Relaxed structures: VCrO2Cl2

In a sheet of VCrO2Cl2, a fraction x of the V atoms was replaced by Ti. Every composition used one cell of 12 atoms with 2 of these sites, and the atoms and the in-plane lattice relaxed.

A sheet of VCrO2Cl2, spin-polarized, relaxed in PBEsol (VASP):
12
Lattice="-3.1952 3.8089 0 -3.1952 -3.8089 0 0 0 18.1063" pbc="T T F"
Cl -3.195 -1.904 6.502
Cl -3.195 1.904 6.502
Cr -1.598 -1.904 8.17
Cr -1.598 1.904 8.17
O -4.793 0 8.627
O -1.598 0 8.627
O -3.195 -1.904 9.429
O -3.195 1.904 9.429
V -3.195 0 9.905
V 0 0 9.905
Cl -4.793 0 11.612
Cl -1.598 0 11.612

A sheet of TiVCr2O4Cl4, spin-polarized, relaxed in PBEsol (VASP):
12
Lattice="-3.1916 3.8413 0 -3.1916 -3.8413 0 0 0 18.1617" pbc="T T F"
Cl -3.192 -1.921 6.515
Cl -3.192 1.921 6.515
Cr -1.596 -1.921 8.184
Cr -1.596 1.921 8.184
O -4.802 0 8.638
O -1.581 0 8.638
O -3.192 -1.928 9.46
O -3.192 1.928 9.46
Ti 0 0 9.892
V -3.192 0 9.96
Cl -4.807 0 11.669
Cl -1.576 0 11.669

A sheet of TiCrO2Cl2, spin-polarized, relaxed in PBEsol (VASP):
12
Lattice="-3.2162 3.8436 0 -3.2162 -3.8436 0 0 0 18.1803" pbc="T T F"
Cl -3.216 -1.922 6.515
Cl -3.216 1.922 6.515
Cr -1.608 -1.922 8.175
Cr -1.608 1.922 8.175
O -4.824 0 8.644
O -1.608 0 8.644
O -3.216 -1.922 9.471
O -3.216 1.922 9.471
Ti -3.216 0 9.936
Ti 0 0 9.936
Cl -4.824 0 11.706
Cl -1.608 0 11.706
